Relaxed structures: Mg2Sc2AlGaO8

A uniaxial stress strained Mg2Sc2AlGaO8 along [100]. Positive strain is tensile. Indices refer to the conventional cell of the ordered crystal (Pm). On the hexagonal axes of the simpler crystal in which Al and Ga aren't told apart, [100] is of the type <10-10>. The atoms and the rest of the lattice relaxed, so that the only stress is the imposed one.

Mg2Sc2AlGaO8 (Pm), -0.8% uniaxial strain along [100], relaxed in LDA (VASP):
{"group": "Pm", "cell": {"a": 5.569, "b": 3.251, "c": 8.458, "beta": 102.63}, "sites": [["Al", "1a", 0.7857, 0, 0.3594], ["Ga", "1b", 0.2881, 0.5, 0.3605], ["Mg", "1a", 0.2153, 0, 0.6527], ["Mg", "1b", 0.7199, 0.5, 0.6527], ["O", "1a", 0.114, 0, 0.3645], ["O", "1a", 0.2966, 0, 0.8902], ["O", "1a", 0.7096, 0, 0.1343], ["O", "1a", 0.8592, 0, 0.5871], ["O", "1b", 0.2101, 0.5, 0.1303], ["O", "1b", 0.3645, 0.5, 0.5941], ["O", "1b", 0.6323, 0.5, 0.363], ["O", "1b", 0.7978, 0.5, 0.8903], ["Sc", "1a", 0.0025, 0, 0.0104], ["Sc", "1b", 0.5044, 0.5, 0.0105]]}

Mg2Sc2AlGaO8 (Pm), +0.8% uniaxial strain along [100], relaxed in LDA (VASP):
{"group": "Pm", "cell": {"a": 5.659, "b": 3.231, "c": 8.431, "beta": 103.01}, "sites": [["Al", "1a", 0.7856, 0, 0.3595], ["Ga", "1b", 0.2878, 0.5, 0.3604], ["Mg", "1a", 0.2145, 0, 0.6518], ["Mg", "1b", 0.7191, 0.5, 0.6518], ["O", "1a", 0.111, 0, 0.365], ["O", "1a", 0.2958, 0, 0.8906], ["O", "1a", 0.7113, 0, 0.134], ["O", "1a", 0.8623, 0, 0.5879], ["O", "1b", 0.2118, 0.5, 0.13], ["O", "1b", 0.3676, 0.5, 0.5946], ["O", "1b", 0.6294, 0.5, 0.3634], ["O", "1b", 0.797, 0.5, 0.8906], ["Sc", "1a", 0.0023, 0, 0.0101], ["Sc", "1b", 0.5045, 0.5, 0.0104]]}

Mg2Sc2AlGaO8 (Pm), +1.6% uniaxial strain along [100], relaxed in LDA (VASP):
{"group": "Pm", "cell": {"a": 5.704, "b": 3.222, "c": 8.416, "beta": 103.21}, "sites": [["Al", "1a", 0.7856, 0, 0.3595], ["Ga", "1b", 0.2876, 0.5, 0.3604], ["Mg", "1a", 0.2141, 0, 0.6514], ["Mg", "1b", 0.7187, 0.5, 0.6513], ["O", "1a", 0.1096, 0, 0.3652], ["O", "1a", 0.2956, 0, 0.8907], ["O", "1a", 0.712, 0, 0.1338], ["O", "1a", 0.8637, 0, 0.5883], ["O", "1b", 0.2125, 0.5, 0.1299], ["O", "1b", 0.369, 0.5, 0.5949], ["O", "1b", 0.6281, 0.5, 0.3635], ["O", "1b", 0.7968, 0.5, 0.8908], ["Sc", "1a", 0.0022, 0, 0.0099], ["Sc", "1b", 0.5044, 0.5, 0.0104]]}

Mg2Sc2AlGaO8 (Pm), +1.6% uniaxial strain along [100], other dimensions held, relaxed in LDA (VASP):
{"group": "Pm", "cell": {"a": 5.704, "b": 3.24, "c": 8.452, "beta": 103.02}, "sites": [["Al", "1a", 0.7856, 0, 0.3594], ["Ga", "1b", 0.2875, 0.5, 0.3603], ["Mg", "1a", 0.214, 0, 0.6516], ["Mg", "1b", 0.7185, 0.5, 0.6515], ["O", "1a", 0.1102, 0, 0.3649], ["O", "1a", 0.2963, 0, 0.891], ["O", "1a", 0.7116, 0, 0.1339], ["O", "1a", 0.8626, 0, 0.5877], ["O", "1b", 0.2122, 0.5, 0.13], ["O", "1b", 0.3678, 0.5, 0.5942], ["O", "1b", 0.6287, 0.5, 0.3633], ["O", "1b", 0.7976, 0.5, 0.8911], ["Sc", "1a", 0.0026, 0, 0.0103], ["Sc", "1b", 0.5048, 0.5, 0.0108]]}
